Relaxed structures: AlIn2GaN4

Shear strain was applied to AlIn2GaN4 between [010] and [100]. The strain is the decrease of the right angle between them, in hundredths of a radian. Indices refer to the conventional cell of the ordered crystal (Cm). Only the atoms relaxed in the strained cells.

AlIn2GaN4 (Cm), +0.75% shear strain between [010] and [100], relaxed in PBE (VASP):
8
Lattice="3.3604 0.0126 0 0.0103 2.7423 5.189 1.657 -6.1806 0" pbc="T T T"
N 1.667 -3.38 0.567
N 1.683 -0.183 1.042
In 1.656 -5.228 1.688
In 1.672 -1.981 2.211
N 3.352 -2.151 3.548
N 3.368 1.341 3.869
Al 1.689 2.268 4.367
Ga 3.358 -0.519 4.71

AlIn2GaN4 (Cm), +1.5% shear strain between [010] and [100], relaxed in PBE (VASP):
8
Lattice="3.3604 0.0252 0 0.0206 2.7423 5.189 1.6338 -6.1743 0" pbc="T T T"
N 1.653 -3.374 0.567
N 1.686 -0.177 1.042
In 1.632 -5.222 1.688
In 1.663 -1.975 2.211
N 3.344 -2.138 3.548
N 3.377 1.353 3.868
Al 1.698 2.274 4.367
Ga 3.355 -0.507 4.71

AlIn2GaN4 (Cm), +2.25% shear strain between [010] and [100], relaxed in PBE (VASP):
8
Lattice="3.3604 0.0378 0 0.0309 2.7423 5.189 1.6106 -6.168 0" pbc="T T T"
N 1.64 -3.368 0.567
N 1.689 -0.171 1.042
In 1.609 -5.215 1.688
In 1.654 -1.968 2.211
N 3.335 -2.125 3.548
N 3.385 1.366 3.868
Al 1.707 2.281 4.367
Ga 3.352 -0.494 4.71
